Relaxed structures: PdAu2

Films of PdAu2 with (001) faces were cut to different thicknesses. Each has the bulk's composition, and bare surfaces. The in-plane lattice was held at the bulk's, and all atoms relaxed.

The (001) surface of PdAu2 (I4/mmm), 6.0 Å film, relaxed in PBE (Quantum ESPRESSO):
3
Lattice="2.9353 0 0 0 2.9353 0 0 0 16.9274" pbc="T T F"
Au 1.468 1.468 6.545
Pd 0 0 8.464
Au 1.468 1.468 10.383

The (001) surface of PdAu2 (I4/mmm), 12.1 Å film, relaxed in PBE (Quantum ESPRESSO):
6
Lattice="2.9353 0 0 0 2.9353 0 0 0 22.9533" pbc="T T F"
Au 1.468 1.468 6.599
Pd 0 0 8.515
Au 1.468 1.468 10.45
Au 0 0 12.504
Pd 1.468 1.468 14.438
Au 0 0 16.354

The (001) surface of PdAu2 (I4/mmm), 18.1 Å film, relaxed in PBE (Quantum ESPRESSO):
9
Lattice="2.9353 0 0 0 2.9353 0 0 0 28.9792" pbc="T T F"
Au 1.468 1.468 6.641
Pd 0 0 8.561
Au 1.468 1.468 10.498
Au 0 0 12.555
Pd 1.468 1.468 14.49
Au 0 0 16.424
Au 1.468 1.468 18.482
Pd 0 0 20.418
Au 1.468 1.468 22.338
